Orthorhombic AgPtZr2F11 from first principles

This crystal was modelled from AgPdZr2F11 (C2/m) by replacing Pd by Pt.

Structure relaxed by PBEsol in the program Quantum ESPRESSO. Also run on that structure: the hybrid HSE06 (VASP) and r2SCAN (VASP). Relaxed separately: the machine-learned potential SevenNet-0.

Computing times, on virtual CPUs of a shared Intel Xeon server
Method | k-points | One run
PBEsol (Quantum ESPRESSO) | 5×5×3 | 2.4 min on 8 CPUs
r2SCAN (VASP) | 5×5×3 | not given
TASK (VASP) | 5×5×3 | not given
r2SCAN0 (VASP) | 3×3×2 | not given
HSE06 (VASP) | 3×3×2 | not given
SevenNet-0 | n/a | under 1 s on 1 CPU
One run is the wall time to compute the 15-atom cell from scratch, at fixed geometry with those k-points, plus any analysis of its bands, orbitals and charges, which differs between methods.

An atom moved by 0.8 Å as the cell relaxed, so its bonds may not be those that it was built with. The cell's proportions changed by 42% as it relaxed. A machine-learned potential finds that this structure, once disturbed, distorts and gains at least 13 meV per atom. Spin-orbit coupling is left out of the properties listed below, though the crystal holds Pt.

Orthorhombic, Cmmm (No. 65), with a = 6.823 Å, b = 8.499 Å, c = 7.720 Å
F 2c (0, 1/2, 1/2), 4g (0.328, 0, 0), 8n (0, 0.273, 0.202), 8o (0.201, 0, 0.312)
Zr 4l (0, 1/2, 0.233)
Pt 2d (0, 0, 1/2)
Ag 2a (0, 0, 0)

Zr has 7 F at 1.94 to 2.15 Å; Pt has 4 F at 2.00 Å.

Band gap (eV): PBEsol gives 1.58, HSE06 gives 3.72, r2SCAN gives 1.85
Formation energy (eV/atom): PBEsol gives −2.731
Volume per atom (Å³): PBEsol gives 14.92, SevenNet-0 gives 15.46

In PBEsol the gap is nearly direct; the valence edge is mainly Ag d; the conduction edge is mainly Pt d. In VASP, PBEsol gives a band gap of 1.42 eV. r2SCAN0 typically makes a semiconductor's gap 0.7 eV too wide. The hybrid r2SCAN0 in the program VASP disagrees on the band gap, giving 4.73 eV.

At 0 K, SevenNet-0 finds it unstable against strain.